Monoclinic ZnCuAg4 from first principles

This crystal was derived from AuAg2 (Immm) by replacing 50% of the Au by Cu in an ordered pattern, then replacing Au by Zn.

r2SCAN: meta-GGA DFT (our DFT code), gave the structure
HSE06: hybrid DFT (our DFT code), relaxed for itself
PBEsol: plane-wave DFT (our DFT code), relaxed for itself
PET-MAD-S 1.6: machine-learned potential, relaxed for itself

Computing times, on virtual CPUs of a shared AMD EPYC server
Method | k-points | One run
r2SCAN (our DFT code) | 9×9×8 | 93 s on 1 CPU
PBEsol (our DFT code) | 9×9×8 | 67 s on 1 CPU
MS-B86bl (VASP) | 9×9×8 | not given
r2SCAN+SOC (our DFT code) | 9×9×8 | 1.8 min on 2 CPUs
HSE06 (our DFT code) | 7×7×7 | 47 s on 6 CPUs
HISS (our DFT code) | 7×7×7 | 55 s on 6 CPUs
PET-MAD-S 1.6 | n/a | under 1 s on 1 CPU
One run is the wall time to compute the 6-atom cell from scratch, at fixed geometry with those k-points, plus any analysis of its bands, orbitals and charges, which differs between methods.

HSE06 tends to make a metal's bands too wide and its moments too large, so a GGA is often nearer to measurement. The density of states is a broadened average over interpolated bands, and can be 20% or more from the value at the Fermi level itself.

The crystal is monoclinic, C2/m (No. 12), with a = 4.759 Å, b = 8.701 Å, c = 4.755 Å, β = 106.0°. Its sites are Ag 4h (0, 0.160, 1/2), 4g (0, 0.339, 0); Cu 2a (0, 0, 0); Zn 2d (0, 1/2, 1/2).

Formation energy (eV/atom): r2SCAN gives 0.038, HSE06 gives 0.006, PBEsol gives 0.015, PET-MAD-S 1.6 gives 0.036
Volume per atom (Å³): r2SCAN gives 15.77, HSE06 gives 16.27, PBEsol gives 15.34, PET-MAD-S 1.6 gives 15.82
Bulk modulus (GPa): HSE06 gives 95, PBEsol gives 124, PET-MAD-S 1.6 gives 95
Density of states at E_F (states/eV per atom): r2SCAN gives 0.26, HSE06 gives 0.23, PBEsol gives 0.27
Highest phonon at Γ (cm⁻¹): r2SCAN gives 186, HSE06 gives 177, PBEsol gives 195, PET-MAD-S 1.6 gives 183

It has no band gap in r2SCAN. It has none in HSE06 or HISS either.

At 0 K, r2SCAN finds no imaginary vibration at the zone centre. In r2SCAN it is unstable against its elements.